Relaxed structures from a DFT study of interstitial Ru in As2Se3 (P21/c)

They can include metastable forms and reference structures, such as a clean host or a free molecule. Learned potentials proposed many of the starting structures, and made any amorphous part.

A periodic cell (As24RuSe36, charge -2), relaxed in r2SCAN+rVV10:
61
Lattice="0 9.9959 0 0.1042 0 12.0943 12.9675 0 0.0064" pbc="T T T"
As 3.809 6.697 0.132
As 12.457 6.836 0.081
Ru 7.092 4.544 0.424
Se 8.318 8.502 1.197
Se 4.626 8.692 1.159
Se 0.17 8.859 1.167
Se 1.942 2.107 1.504
Se 10.609 1.879 1.648
Se 6.293 2.213 1.557
Se 10.912 5.952 1.741
Se 2.264 5.922 1.852
Se 6.567 5.524 2.57
As 10.147 8.036 2.701
As 1.74 8.064 2.826
As 6.075 7.876 2.919
As 0.475 3.016 3.239
As 9.202 2.879 3.298
As 4.898 3.136 3.347
Se 4.259 0.91 4.213
Se 8.649 0.766 4.344
Se 12.975 0.887 4.282
Se 0.315 7.071 4.542
Se 9.006 6.973 4.568
Se 4.391 7.053 4.622
Se 2.049 3.807 4.924
Se 10.744 3.761 4.961
Se 6.503 3.635 5.069
As 2.759 1.744 5.936
As 11.466 1.741 6.013
As 7.104 1.553 6.066
As 5.844 8.284 6.098
As 10.428 8.288 6.082
As 1.757 8.234 6.173
Se 6.602 6.242 7.093
Se 11.074 6.251 7.188
Se 2.321 6.178 7.283
Se 4.186 2.921 7.583
Se 8.493 2.896 7.576
Se 12.862 2.985 7.583
Se 8.867 9.15 7.738
Se 0.252 9.148 7.867
Se 4.446 9.116 7.927
As 8.207 7.03 8.715
As 3.938 6.971 8.913
As 12.603 7.035 8.882
As 7.091 1.908 9.332
As 11.324 2.132 9.306
As 2.849 1.895 9.361
Se 6.505 4.224 10.139
Se 2.133 4.057 10.244
Se 10.801 4.291 10.18
Se 6.797 7.965 10.418
Se 11.218 8.103 10.571
Se 2.552 7.993 10.659
Se 4.46 1.301 11.021
Se 8.639 1.272 11.022
Se 12.85 1.263 10.989
As 8.291 6.553 11.781
As 0.61 3.3 11.989
As 4.972 3.592 11.976
As 9.231 3.407 12.069

A periodic cell (As24RuSe36, charge -1, net moment 1 μB), relaxed in r2SCAN+rVV10 with forces of up to 0.23 eV/Å left:
61
Lattice="0 9.9959 0 0.1042 0 12.0943 12.9675 0 0.0064" pbc="T T T"
As 12.553 6.869 0.116
As 3.904 6.726 0.198
Ru 7.334 4.512 0.539
Se 8.437 8.463 1.193
Se 4.628 8.778 1.185
Se 0.209 8.917 1.175
Se 6.191 2.18 1.44
Se 1.868 2.112 1.5
Se 10.573 1.949 1.601
Se 11.064 5.969 1.82
Se 2.287 5.963 1.871
Se 6.143 5.594 2.319
As 10.235 8.041 2.737
As 1.783 8.11 2.833
As 6.123 7.939 2.91
As 9.119 3.02 3.236
As 0.477 3.113 3.241
As 4.765 3.064 3.3
Se 4.237 0.883 4.228
Se 12.886 0.979 4.23
Se 8.568 0.895 4.274
Se 9.042 6.995 4.582
Se 0.37 7.132 4.566
Se 4.472 7.156 4.661
Se 6.412 3.729 4.93
Se 10.659 3.847 4.928
Se 2.079 3.85 4.908
As 2.711 1.765 5.921
As 7.026 1.673 6.002
As 11.376 1.807 5.957
As 10.449 8.27 6.127
As 1.809 8.291 6.197
As 5.965 8.284 6.173
Se 6.671 6.207 7.133
Se 11.172 6.248 7.203
Se 2.369 6.223 7.277
Se 12.786 3.025 7.547
Se 4.12 2.939 7.575
Se 8.401 2.94 7.593
Se 8.899 9.099 7.8
Se 0.273 9.181 7.886
Se 4.552 9.104 7.982
As 8.3 6.952 8.758
As 3.996 6.959 8.929
As 12.676 7.075 8.914
As 2.637 1.948 9.251
As 7.087 1.853 9.344
As 11.335 2.058 9.268
Se 2.108 4.102 10.237
Se 10.78 4.192 10.216
Se 6.458 4.079 10.419
Se 6.927 7.813 10.512
Se 11.266 8.098 10.602
Se 2.614 7.955 10.672
Se 4.161 1.136 10.944
Se 8.658 1.109 10.944
Se 12.887 1.246 10.954
As 4.732 3.251 11.948
As 8.528 6.427 11.868
As 9.311 3.217 12.021
As 0.561 3.313 11.965

A periodic cell (As48RuSe72, charge +2), relaxed in r2SCAN+rVV10:
121
Lattice="0.1042 9.9959 12.0943 -0.1042 9.9959 -12.0943 -12.9675 9.9959 -0.0064" pbc="T T T"
Se -2.503 12.019 -10.637
Se -6.465 15.902 -10.236
As -11.384 18.017 -9.254
As -3.9 13.027 -8.907
Se -0.165 10.884 -7.952
Se -4.482 10.907 -7.912
Se -12.776 17.012 -7.512
Se -8.466 17.035 -7.531
Se -6.641 13.795 -7.238
Se -2.325 13.786 -7.226
As -10.336 21.742 -6.256
As -1.673 11.703 -6.229
As -5.974 11.755 -6.177
As -7.07 18.271 -5.952
As -2.777 8.239 -5.925
As -11.365 18.254 -5.95
Se -2.109 6.198 -4.864
Se -10.655 16.231 -4.861
Se -2.096 16.159 -4.852
Se -6.56 16.221 -4.816
Se -8.942 12.977 -4.598
Se -4.553 12.962 -4.585
Se -0.265 12.958 -4.62
Se -8.962 22.995 -4.63
Se -8.589 19.216 -4.251
Se -4.269 9.087 -4.19
Se -12.894 19.086 -4.234
Se -4.271 19.06 -4.209
As -9.083 17.097 -3.251
As -4.851 6.966 -3.195
As -0.522 6.979 -3.219
As -0.536 16.947 -3.172
As -4.888 16.96 -3.203
As -10.473 22.061 -2.997
As -1.51 11.865 -2.877
As -10.334 11.972 -2.856
As -5.982 11.969 -2.866
As -5.99 21.894 -2.876
Se -2.284 4.091 -1.866
Se -10.947 14.094 -1.878
Se -6.561 14.093 -1.873
Se -10.952 24.157 -1.893
Se -2.063 13.948 -1.827
Se -6.247 7.973 -1.465
Se -1.861 8.044 -1.461
Se -1.964 17.936 -1.456
Se -6.259 18.017 -1.484
Se -10.746 17.942 -1.44
Se -8.972 21.112 -1.294
Se -0.131 1.188 -1.177
Se -8.747 11.198 -1.2
Se -4.405 11.165 -1.213
Se -4.435 21.186 -1.181
Se -12.918 21.163 -0.943
As -12.448 13.241 -0.152
As -8.094 13.247 -0.165
As -3.718 13.194 -0.167
As -3.787 3.253 -0.142
As -8.2 23.17 -0.107
As -12.367 23.373 -0.095
Ru -10.807 19.992 -0.007
As -4.859 6.745 0.134
As -0.445 6.818 0.098
As -9.247 16.613 0.08
As -9.166 26.743 0.136
As -0.554 16.742 0.155
As -4.928 16.796 0.158
Se -8.694 18.822 0.927
Se -8.515 8.808 1.169
Se -4.211 8.804 1.173
Se -4.242 18.825 1.204
Se -12.867 28.786 1.185
Se -12.643 18.873 1.278
Se -11.038 12.02 1.439
Se -6.684 12.055 1.446
Se -10.867 22.045 1.424
Se -2.387 11.972 1.474
Se -6.784 21.946 1.452
Se -6.583 16.042 1.818
Se -1.891 6.026 1.861
Se -10.662 15.828 1.878
Se -2.087 15.898 1.865
Se -10.668 25.89 1.862
As -6.943 8.04 2.835
As -2.656 8.096 2.867
As -2.665 18.021 2.857
As -7.136 18.125 2.868
As -11.141 17.925 2.981
As -12.465 13.017 3.152
As -8.111 13.045 3.164
As -3.759 13.029 3.193
As -12.53 22.888 3.235
As -8.124 23.011 3.21
Se -8.692 10.919 4.149
Se -0.058 10.774 4.243
Se -4.377 10.929 4.2
Se -8.719 20.9 4.218
Se -4.013 7.006 4.565
Se -12.652 16.991 4.614
Se -8.381 17.031 4.612
Se -4.094 17.029 4.576
Se -10.906 13.805 4.832
Se -6.549 13.83 4.843
Se -2.087 13.768 4.807
Se -10.958 23.754 4.846
As -1.576 11.719 5.944
As -5.916 11.779 5.893
As -10.249 21.73 5.934
As -2.625 8.214 6.193
As -11.279 18.244 6.241
As -6.973 18.287 6.221
Se -10.604 16.185 7.247
Se -6.322 16.204 7.217
Se -4.529 12.988 7.521
Se -0.18 12.954 7.523
Se -12.818 19.073 7.931
Se -8.481 19.106 7.943
As -9.045 16.973 8.927
As -1.599 11.953 9.252
Se -6.651 13.969 10.223
Se -10.471 17.969 10.64

A periodic cell (As48RuSe72), relaxed in r2SCAN+rVV10:
121
Lattice="0.1042 9.9959 12.0943 -0.1042 9.9959 -12.0943 -12.9675 9.9959 -0.0064" pbc="T T T"
Se -2.533 11.952 -10.588
Se -6.422 15.873 -10.258
As -11.312 18.03 -9.235
As -3.948 12.974 -8.875
Se -0.207 10.918 -7.88
Se -4.523 10.869 -7.846
Se -8.446 16.979 -7.55
Se -12.741 17.024 -7.53
Se -6.695 13.779 -7.222
Se -2.394 13.796 -7.202
As -1.714 11.752 -6.154
As -10.361 21.707 -6.156
As -6.055 11.739 -6.145
As -7.038 18.202 -5.95
As -2.687 8.201 -5.937
As -11.34 18.231 -5.916
Se -6.367 16.142 -4.956
Se -2.015 6.162 -4.874
Se -10.69 16.18 -4.87
Se -1.942 16.206 -4.901
Se -8.992 12.957 -4.557
Se -0.306 12.986 -4.56
Se -8.955 22.928 -4.555
Se -4.677 12.984 -4.526
Se -4.19 19.066 -4.282
Se -4.186 9.059 -4.216
Se -12.859 19.08 -4.2
Se -8.515 19.06 -4.206
As -4.765 16.928 -3.317
As -4.802 6.942 -3.229
As -0.469 6.969 -3.196
As -9.087 16.943 -3.212
As -0.4 17.023 -3.212
As -10.46 11.946 -2.878
As -6.048 11.981 -2.783
As -1.722 11.986 -2.845
As -10.368 21.935 -2.827
As -6.032 21.879 -2.812
Se -10.977 14.077 -1.857
Se -2.321 14.113 -1.853
Se -10.938 24.069 -1.851
Se -2.341 4.04 -1.827
Se -6.201 7.932 -1.484
Se -1.894 7.971 -1.486
Se -6.629 14.155 -1.529
Se -6.129 17.79 -1.549
Se -10.484 17.95 -1.479
Se -1.78 18.063 -1.502
Se -0.146 1.181 -1.158
Se -8.906 11.123 -1.198
Se -4.501 11.094 -1.237
Se -0.179 11.205 -1.153
Se -8.813 21.149 -1.147
Se -4.479 21.096 -1.122
As -4.479 16.434 -0.223
As -3.833 3.172 -0.096
As -3.768 13.13 -0.146
As -12.498 13.245 -0.123
As -8.422 13.185 -0.109
As -8.129 23.205 -0.125
As -12.459 23.255 -0.13
As -4.798 6.72 0.117
As -0.476 6.754 0.108
As -9.115 16.703 0.125
As -0.423 16.812 0.11
As -9.124 26.744 0.131
Ru -5.552 14.498 0.597
Se -12.806 18.809 1.139
Se -8.45 8.801 1.174
Se -4.159 8.776 1.165
Se -4.466 18.445 1.187
Se -8.362 18.727 1.151
Se -12.752 28.839 1.189
Se -6.811 12.138 1.441
Se -11.089 12.03 1.494
Se -2.424 12.02 1.521
Se -11.079 22.021 1.477
Se -6.749 21.971 1.485
Se -1.976 5.893 1.83
Se -10.682 15.913 1.828
Se -1.923 15.919 1.82
Se -10.637 25.908 1.852
Se -6.815 15.562 2.261
As -6.903 7.986 2.849
As -2.562 8.008 2.822
As -11.215 18.046 2.803
As -2.719 17.99 2.777
As -6.86 17.92 2.874
As -12.484 13.046 3.233
As -3.884 13.045 3.217
As -12.477 23.046 3.199
As -8.154 23.003 3.195
As -8.228 13.025 3.307
Se -8.74 10.844 4.225
Se -4.445 10.891 4.179
Se -0.117 10.927 4.182
Se -8.753 20.89 4.19
Se -3.949 6.999 4.552
Se -3.985 16.945 4.587
Se -12.594 17.047 4.553
Se -8.435 17.131 4.666
Se -6.568 13.727 4.921
Se -10.895 13.786 4.907
Se -2.305 13.812 4.888
Se -10.908 23.807 4.873
As -1.639 11.745 5.91
As -10.261 21.742 5.9
As -5.932 11.653 5.956
As -2.54 8.245 6.13
As -11.185 18.266 6.155
As -6.966 18.276 6.2
Se -10.603 16.205 7.235
Se -6.301 16.202 7.215
Se -4.543 12.911 7.543
Se -0.252 12.964 7.527
Se -12.715 19.133 7.859
Se -8.436 19.093 7.968
As -9.024 16.955 8.909
As -1.634 11.929 9.263
Se -6.502 14.02 10.248
Se -10.426 17.967 10.636

A periodic cell (As48RuSe72, charge -2), relaxed in r2SCAN+rVV10:
121
Lattice="0.1042 9.9959 12.0943 -0.1042 9.9959 -12.0943 -12.9675 9.9959 -0.0064" pbc="T T T"
Se -2.504 12.02 -10.64
Se -6.374 15.911 -10.27
As -11.332 18.017 -9.309
As -3.886 13.06 -8.918
Se -4.481 10.942 -7.914
Se -0.178 10.886 -7.882
Se -12.727 16.974 -7.603
Se -8.434 17.007 -7.542
Se -2.297 13.84 -7.27
Se -6.641 13.834 -7.224
As -5.999 11.771 -6.195
As -1.686 11.793 -6.191
As -10.337 21.72 -6.15
As -2.684 8.227 -5.965
As -11.387 18.262 -5.994
As -7.081 18.218 -5.876
Se -2.034 6.216 -4.873
Se -2.102 16.201 -4.879
Se -6.567 16.182 -4.761
Se -10.712 16.292 -4.83
Se -8.935 12.947 -4.589
Se -4.62 13.003 -4.582
Se -0.285 13.038 -4.599
Se -8.963 22.977 -4.552
Se -0.058 9.194 -4.419
Se -4.193 9.112 -4.243
Se -4.289 19.059 -4.204
Se -8.607 19.215 -4.224
As -4.737 6.996 -3.237
As -0.415 7.124 -3.222
As -4.873 16.946 -3.205
As -0.52 16.973 -3.234
As -9.402 17.277 -2.991
As -10.329 11.897 -2.881
As -5.998 11.947 -2.864
As -1.696 12.038 -2.874
As -10.379 21.963 -2.819
As -6.052 21.956 -2.847
Se -2.289 4.051 -1.862
Se -2.336 14.139 -1.864
Se -10.94 24.117 -1.867
Se -10.891 14.005 -1.85
Se -6.647 14.033 -1.838
Se -11.018 18.511 -1.688
Se -6.15 7.973 -1.492
Se -1.925 17.974 -1.5
Se -1.774 7.927 -1.42
Se -6.24 17.924 -1.445
Se -0.142 1.13 -1.211
Se -8.745 11.061 -1.246
Se -4.418 11.186 -1.191
Se -0.174 11.261 -1.168
Se -4.476 21.177 -1.183
Se -8.829 21.208 -1.117
As -3.804 3.244 -0.147
As -0.278 6.347 -0.053
As -8.14 13.1 -0.14
As -12.39 13.16 -0.123
As -3.825 13.255 -0.139
As -12.461 23.322 -0.134
As -8.116 23.278 -0.132
As -4.72 6.778 0.118
As -9.223 16.265 0.142
As -4.785 16.738 0.126
As -0.519 16.747 0.087
As -9.097 26.745 0.081
Ru -11.35 17.484 0.607
Se -8.579 18.487 0.991
Se -4.137 18.806 1.146
Se -12.8 28.79 1.118
Se -8.446 8.79 1.158
Se -4.082 8.824 1.159
Se -0.085 9.243 1.329
Se -11.036 11.839 1.459
Se -6.71 11.924 1.479
Se -2.409 12.076 1.484
Se -6.735 22.022 1.46
Se -11.03 22.189 1.487
Se -1.873 5.92 1.815
Se -2.005 15.906 1.827
Se -10.633 25.902 1.784
Se -6.196 15.866 1.898
Se -10.484 15.562 1.975
As -6.998 17.981 2.748
As -6.876 8.012 2.849
As -2.399 8.055 2.755
As -2.596 18.022 2.834
As -11.481 18.416 2.853
As -12.389 12.97 3.15
As -8.148 12.948 3.18
As -3.852 13.053 3.206
As -12.454 23.14 3.227
As -8.108 23.06 3.194
Se -8.717 10.85 4.232
Se -4.392 10.917 4.197
Se -0.128 11.032 4.238
Se -8.711 20.933 4.154
Se -8.359 17.013 4.527
Se -4.033 17.02 4.522
Se -12.728 17.05 4.514
Se -4.031 7.046 4.555
Se -10.842 13.761 4.839
Se -6.611 13.78 4.859
Se -2.335 13.895 4.892
Se -10.86 23.844 4.909
As -5.921 11.736 5.911
As -1.621 11.853 5.944
As -10.228 21.747 5.882
As -2.668 8.236 6.132
As -11.319 18.231 6.102
As -6.908 18.221 6.103
Se -10.634 16.188 7.162
Se -6.225 16.196 7.187
Se -4.547 12.974 7.521
Se -0.195 13.014 7.552
Se -8.423 19.063 7.829
Se -12.773 19.09 7.876
As -9.035 16.952 8.814
As -1.599 11.935 9.236
Se -6.502 14.091 10.227
Se -10.41 17.95 10.571

A periodic cell (As48RuSe72, charge -1, net moment 1 μB), relaxed in r2SCAN+rVV10:
121
Lattice="0.1042 9.9959 12.0943 -0.1042 9.9959 -12.0943 -12.9675 9.9959 -0.0064" pbc="T T T"
Se -2.511 11.995 -10.644
Se -6.42 15.888 -10.255
As -11.346 18.007 -9.301
As -3.898 13.027 -8.922
Se -4.489 10.914 -7.914
Se -0.189 10.862 -7.877
Se -12.739 16.966 -7.589
Se -8.469 16.988 -7.522
Se -2.309 13.813 -7.271
Se -6.642 13.81 -7.224
As -6.001 11.749 -6.191
As -1.702 11.768 -6.186
As -10.346 21.72 -6.151
As -2.709 8.217 -5.962
As -11.394 18.247 -5.985
As -7.116 18.219 -5.876
Se -2.055 6.206 -4.868
Se -2.054 16.181 -4.898
Se -6.513 16.178 -4.811
Se -10.743 16.264 -4.824
Se -8.93 12.947 -4.586
Se -4.618 12.985 -4.581
Se -0.305 13.011 -4.59
Se -8.964 22.971 -4.557
Se -0.06 9.185 -4.407
Se -4.218 9.095 -4.236
Se -4.255 19.049 -4.229
Se -8.613 19.175 -4.189
As -4.764 6.978 -3.226
As -0.45 7.117 -3.227
As -4.848 16.935 -3.224
As -0.495 16.959 -3.223
As -9.405 17.214 -2.997
As -10.327 11.9 -2.88
As -6.001 11.935 -2.86
As -1.71 12.005 -2.863
As -6.058 21.944 -2.85
As -10.381 21.964 -2.824
Se -2.312 4.038 -1.868
Se -2.332 14.112 -1.862
Se -10.945 24.112 -1.865
Se -10.887 14.005 -1.844
Se -6.634 14.027 -1.84
Se -11.026 18.455 -1.692
Se -6.192 7.963 -1.494
Se -6.225 17.907 -1.469
Se -1.915 17.961 -1.504
Se -1.822 7.98 -1.432
Se -0.143 1.134 -1.207
Se -8.75 11.069 -1.235
Se -4.422 11.17 -1.186
Se -0.154 11.248 -1.17
Se -4.489 21.154 -1.187
Se -8.834 21.196 -1.124
As -3.817 3.217 -0.148
As -0.403 6.391 -0.093
As -8.132 13.108 -0.14
As -12.397 13.156 -0.128
As -3.821 13.234 -0.133
As -12.47 23.317 -0.137
As -8.122 23.261 -0.131
As -4.79 6.746 0.115
As -4.769 16.722 0.111
As -0.516 16.734 0.095
As -9.118 26.73 0.089
As -9.16 16.323 0.184
Ru -11.386 17.444 0.58
Se -8.523 18.525 1.041
Se -4.134 18.791 1.138
Se -12.812 28.78 1.125
Se -8.468 8.781 1.163
Se -4.144 8.789 1.169
Se -12.892 19.232 1.308
Se -11.046 11.849 1.461
Se -6.713 11.923 1.48
Se -2.406 12.048 1.486
Se -6.742 22.001 1.459
Se -11.04 22.184 1.488
Se -1.904 5.896 1.797
Se -2.007 15.889 1.829
Se -10.649 25.889 1.797
Se -10.525 15.566 1.932
Se -6.183 15.854 1.887
As -2.503 8.015 2.778
As -6.929 17.974 2.776
As -2.598 18.005 2.834
As -6.923 7.995 2.86
As -11.354 18.4 2.877
As -12.421 12.945 3.161
As -8.144 12.945 3.181
As -3.848 13.03 3.205
As -8.111 23.041 3.195
As -12.463 23.134 3.235
Se -8.73 10.851 4.227
Se -4.391 10.9 4.204
Se -0.119 11.017 4.231
Se -8.713 20.918 4.162
Se -3.953 7.03 4.529
Se -8.327 17.003 4.528
Se -4.037 16.997 4.523
Se -12.686 17.096 4.508
Se -10.874 13.755 4.843
Se -6.602 13.77 4.858
Se -2.328 13.872 4.891
Se -10.86 23.834 4.909
As -5.924 11.726 5.914
As -1.621 11.831 5.941
As -10.226 21.743 5.89
As -11.283 18.244 6.131
As -6.902 18.209 6.121
As -2.591 8.242 6.157
Se -10.625 16.184 7.163
Se -6.234 16.173 7.192
Se -4.546 12.96 7.523
Se -0.201 12.999 7.549
Se -8.421 19.052 7.841
Se -12.769 19.082 7.885
As -9.032 16.939 8.828
As -1.605 11.926 9.233
Se -6.509 14.076 10.229
Se -10.415 17.947 10.575

A periodic cell (As48RuSe72, charge +1, net moment 1 μB), relaxed in r2SCAN+rVV10:
121
Lattice="0.1042 9.9959 12.0943 -0.1042 9.9959 -12.0943 -12.9675 9.9959 -0.0064" pbc="T T T"
Se -2.514 12.029 -10.632
Se -6.449 15.899 -10.237
As -11.365 18.014 -9.25
As -3.929 13.024 -8.908
Se -4.51 10.906 -7.91
Se -0.195 10.906 -7.93
Se -12.757 17.013 -7.506
Se -8.459 17.021 -7.523
Se -6.677 13.791 -7.243
Se -2.363 13.81 -7.236
As -6.016 11.748 -6.182
As -1.703 11.745 -6.206
As -10.349 21.741 -6.233
As -2.733 8.244 -5.916
As -11.353 18.26 -5.934
As -7.061 18.26 -5.941
Se -2.072 6.201 -4.855
Se -2.084 16.175 -4.86
Se -10.658 16.232 -4.845
Se -6.515 16.211 -4.827
Se -8.961 12.974 -4.599
Se -4.618 12.983 -4.592
Se -0.308 12.987 -4.603
Se -8.963 22.981 -4.62
Se -4.239 9.088 -4.188
Se -12.872 19.105 -4.219
Se -4.265 19.066 -4.198
Se -8.571 19.197 -4.232
As -4.819 6.969 -3.19
As -0.498 7.001 -3.201
As -4.868 16.959 -3.194
As -0.519 16.956 -3.179
As -9.086 17.09 -3.219
As -10.476 22.034 -2.976
As -1.659 11.945 -2.889
As -10.352 11.973 -2.854
As -6.024 11.979 -2.865
As -5.994 21.876 -2.866
Se -2.3 4.093 -1.862
Se -10.946 14.095 -1.865
Se -6.606 14.095 -1.86
Se -10.965 24.139 -1.899
Se -2.22 14.042 -1.848
Se -6.235 7.964 -1.466
Se -1.858 8.049 -1.454
Se -6.239 17.994 -1.46
Se -1.933 17.958 -1.458
Se -10.685 17.927 -1.385
Se -8.965 21.079 -1.272
Se -0.141 1.2 -1.169
Se -8.772 11.194 -1.193
Se -4.446 11.192 -1.204
Se -4.43 21.173 -1.172
Se -12.968 21.168 -1.087
As -3.784 13.234 -0.152
As -12.45 23.334 -0.159
As -3.805 3.251 -0.139
As -8.125 13.244 -0.144
As -12.457 13.255 -0.142
As -8.211 23.154 -0.112
Ru -10.806 19.992 -0.005
As -4.839 6.745 0.135
As -0.433 6.833 0.108
As -9.163 16.65 0.149
As -0.521 16.744 0.139
As -4.861 16.756 0.148
As -9.156 26.728 0.132
Se -8.646 18.815 1.077
Se -8.505 8.795 1.166
Se -4.215 8.814 1.169
Se -4.2 18.798 1.201
Se -12.839 28.79 1.183
Se -12.648 18.905 1.262
Se -10.927 22.057 1.374
Se -11.056 12.024 1.451
Se -6.712 12.032 1.454
Se -2.406 11.994 1.456
Se -6.787 21.94 1.451
Se -6.425 15.946 1.845
Se -1.888 6.04 1.862
Se -10.649 15.844 1.888
Se -2.039 15.894 1.855
Se -10.667 25.888 1.855
As -6.941 8.027 2.842
As -2.651 8.111 2.862
As -6.986 18.043 2.885
As -2.621 18.01 2.861
As -11.138 17.948 2.966
As -12.471 13.028 3.171
As -8.126 13.034 3.175
As -3.778 13.028 3.19
As -12.527 22.894 3.208
As -8.147 22.987 3.197
Se -0.075 10.792 4.228
Se -8.716 10.912 4.157
Se -4.382 10.921 4.193
Se -8.741 20.878 4.208
Se -4.003 7.028 4.567
Se -12.651 17.001 4.609
Se -8.337 17.001 4.599
Se -4.027 17.006 4.588
Se -10.901 13.805 4.843
Se -2.131 13.777 4.823
Se -10.956 23.751 4.835
Se -6.561 13.814 4.856
As -1.584 11.729 5.937
As -5.924 11.756 5.892
As -10.259 21.723 5.923
As -2.617 8.236 6.198
As -11.264 18.242 6.222
As -6.942 18.243 6.202
Se -10.607 16.183 7.241
Se -6.282 16.179 7.233
Se -4.538 12.963 7.523
Se -0.186 12.966 7.519
Se -12.793 19.078 7.926
Se -8.451 19.082 7.926
As -9.037 16.96 8.913
As -1.6 11.964 9.249
Se -6.653 13.952 10.227
Se -10.452 17.963 10.633

A periodic cell (As48RuSe72, charge +3, net moment 1 μB), relaxed in r2SCAN+rVV10:
121
Lattice="0.1042 9.9959 12.0943 -0.1042 9.9959 -12.0943 -12.9675 9.9959 -0.0064" pbc="T T T"
Se -2.493 12.014 -10.64
Se -6.477 15.887 -10.244
As -11.389 18.001 -9.255
As -3.894 13.019 -8.915
Se -0.159 10.874 -7.956
Se -4.475 10.901 -7.91
Se -12.782 17.004 -7.509
Se -8.482 17.016 -7.532
Se -6.62 13.792 -7.237
Se -2.324 13.781 -7.23
As -1.686 11.681 -6.258
As -10.32 21.733 -6.257
As -5.962 11.749 -6.172
As -11.368 18.248 -5.952
As -7.083 18.262 -5.967
As -2.79 8.239 -5.926
Se -2.133 6.196 -4.861
Se -10.669 16.222 -4.857
Se -6.594 16.219 -4.8
Se -2.121 16.158 -4.838
Se -8.936 12.98 -4.597
Se -4.528 12.959 -4.579
Se -0.297 12.971 -4.638
Se -8.947 23.007 -4.639
Se -8.59 19.209 -4.258
Se -4.276 9.087 -4.188
Se -12.9 19.092 -4.241
Se -4.299 19.065 -4.214
As -9.075 17.083 -3.271
As -4.858 6.969 -3.184
As -0.539 6.99 -3.226
As -4.917 16.972 -3.197
As -0.551 16.953 -3.168
As -10.477 22.104 -3.015
As -1.598 11.92 -2.935
As -10.329 11.983 -2.851
As -5.971 11.974 -2.861
As -5.968 21.9 -2.87
Se -2.275 4.101 -1.854
Se -10.941 14.101 -1.867
Se -6.546 14.093 -1.862
Se -10.952 24.185 -1.888
Se -2.037 13.955 -1.803
Se -6.258 7.974 -1.459
Se -10.756 17.929 -1.451
Se -6.285 18.038 -1.473
Se -1.862 8.054 -1.447
Se -1.974 17.941 -1.449
Se -8.967 21.126 -1.309
Se -0.121 1.189 -1.178
Se -8.737 11.201 -1.201
Se -4.384 11.16 -1.216
Se -4.41 21.189 -1.182
Se -12.815 21.161 -1.026
As -8.09 13.244 -0.159
As -3.78 3.258 -0.135
As -12.444 13.239 -0.144
As -3.714 13.177 -0.143
As -8.195 23.177 -0.099
As -12.357 23.359 -0.093
Ru -10.808 19.99 -0.006
As -4.867 6.734 0.131
As -0.453 6.807 0.096
As -9.26 16.623 0.082
As -4.933 16.809 0.138
As -9.17 26.741 0.133
As -0.559 16.743 0.155
Se -8.802 18.821 1.016
Se -8.525 8.804 1.173
Se -4.237 8.796 1.178
Se -4.262 18.827 1.211
Se -12.877 28.782 1.19
Se -12.649 18.855 1.297
Se -11.03 12.012 1.44
Se -6.676 12.046 1.445
Se -6.784 21.929 1.442
Se -10.86 22.051 1.44
Se -2.363 11.947 1.469
Se -6.61 16.03 1.798
Se -1.897 6.019 1.86
Se -10.662 15.796 1.878
Se -2.102 15.892 1.857
Se -10.674 25.879 1.854
As -6.956 8.019 2.834
As -2.679 8.084 2.865
As -2.675 18.011 2.856
As -7.047 18.065 2.932
As -11.139 17.878 3.004
As -12.455 13.008 3.151
As -8.097 13.034 3.165
As -3.732 13.011 3.192
As -8.108 22.993 3.221
As -12.54 22.898 3.259
Se -8.679 10.91 4.151
Se -4.35 10.919 4.208
Se -8.715 20.888 4.229
Se -0.058 10.776 4.254
Se -4.024 6.992 4.569
Se -12.669 16.973 4.628
Se -8.35 17.015 4.633
Se -4.119 17.026 4.574
Se -10.9 13.796 4.837
Se -6.526 13.826 4.834
Se -2.056 13.766 4.796
Se -10.945 23.757 4.846
As -5.899 11.779 5.892
As -10.247 21.731 5.941
As -1.566 11.723 5.962
As -2.645 8.21 6.197
As -11.296 18.249 6.244
As -6.961 18.305 6.253
Se -10.611 16.192 7.247
Se -6.325 16.204 7.225
Se -4.519 12.996 7.52
Se -0.167 12.968 7.527
Se -12.832 19.076 7.931
Se -8.488 19.111 7.951
As -9.055 16.978 8.933
As -1.587 11.969 9.256
Se -6.646 13.969 10.23
Se -10.48 17.974 10.644

A periodic cell (As24RuSe36), relaxed in r2SCAN+rVV10 with forces of up to 0.15 eV/Å left:
61
Lattice="0 9.9959 0 0.1042 0 12.0943 12.9675 0 0.0064" pbc="T T T"
As 3.744 6.738 0.231
As 12.174 6.661 0.157
Se 8.418 8.541 1.14
Se 12.807 8.668 1.246
Se 4.438 8.778 1.272
Se 6.548 2.695 1.358
Ru 8.294 4.617 1.373
Se 10.844 1.806 1.507
Se 2.074 2.047 1.472
Se 2.194 5.897 1.927
Se 10.476 5.794 1.954
Se 6.234 5.755 2.239
As 1.537 8.017 2.856
As 9.995 8.028 2.857
As 5.975 8.039 3.006
As 9.327 2.94 3.091
As 0.643 3.051 3.19
As 4.993 3.35 3.264
Se 4.51 1.033 4.094
Se 8.629 0.835 4.204
Se 12.972 0.926 4.177
Se 0.192 7.041 4.63
Se 8.718 7.029 4.694
Se 4.366 7.209 4.688
Se 10.771 3.828 4.829
Se 2.177 3.801 4.89
Se 6.682 3.853 4.867
As 2.936 1.712 5.814
As 7.137 1.714 5.897
As 11.429 1.762 5.871
As 1.62 8.257 6.226
As 10.184 8.26 6.221
As 5.819 8.345 6.266
Se 6.423 6.237 7.214
Se 10.892 6.197 7.236
Se 2.226 6.21 7.303
Se 4.264 2.938 7.487
Se 8.592 2.932 7.509
Se 12.876 2.939 7.491
Se 0.073 9.088 7.939
Se 8.67 9.083 7.941
Se 4.331 9.129 8.038
As 8.032 6.931 8.876
As 12.469 6.959 8.908
As 3.806 6.979 8.99
As 2.884 1.916 9.232
As 7.181 1.937 9.223
As 11.519 1.9 9.232
Se 6.53 4.117 10.03
Se 10.942 4.034 10.236
Se 2.227 4.054 10.167
Se 11.066 7.99 10.627
Se 6.642 7.754 10.676
Se 2.402 7.95 10.748
Se 0.137 1.141 10.906
Se 8.685 1.215 10.992
Se 4.46 1.262 10.98
As 4.976 3.474 11.761
As 0.758 3.213 11.939
As 8.402 6.452 11.905
As 9.627 3.144 12.048
